Hg2Sb2O5 (P-3m1)

Hg2Sb2O5 was modelled from Cd2Sb2O5 (P-3m1; itself made from Ge2Sb2Te5 by substitution) by replacing Cd by Mn, then replacing Mn by Hg.

How was it computed?
The geometry is from rev-vdW-DF2 (VASP, 520 eV cutoff) under symmetry constraints.

Computing times, on virtual CPUs of a shared server
Method | k-points | One run
rev-vdW-DF2 (VASP) | 11×11×3 | 2.1 min on 2 CPUs
SCAN (VASP) | 11×11×3 | 3.8 min on 4 CPUs
One run is the wall time to compute the 9-atom cell from scratch, at fixed geometry with those k-points, plus any analysis of its bands, orbitals and charges, which differs between methods.

A machine-learned potential finds that this structure, once disturbed, distorts and gains at least 235 meV per atom. The density of states is a broadened average over interpolated bands, and can be 20% or more from the value at the Fermi level itself.

Where are the atoms?
The crystal is trigonal, P-3m1 (No. 164), with a = 3.504 Å, c = 12.885 Å. Its sites are O 1a (0, 0, 0), 2d (1/3, 2/3, 0.2209), 2d (2/3, 1/3, 0.4039); Hg 2d (2/3, 1/3, 0.1072); Sb 2c (0, 0, 0.3346).

What does the calculation predict?
Property | rev-vdW-DF2
Formation energy (eV/atom) | −0.714
Volume per atom (Å³) | 15.22
Density of states at E_F (states/eV per atom) | 0.19

It has no band gap in rev-vdW-DF2, and the states at the Fermi level are mainly O p and Sb s.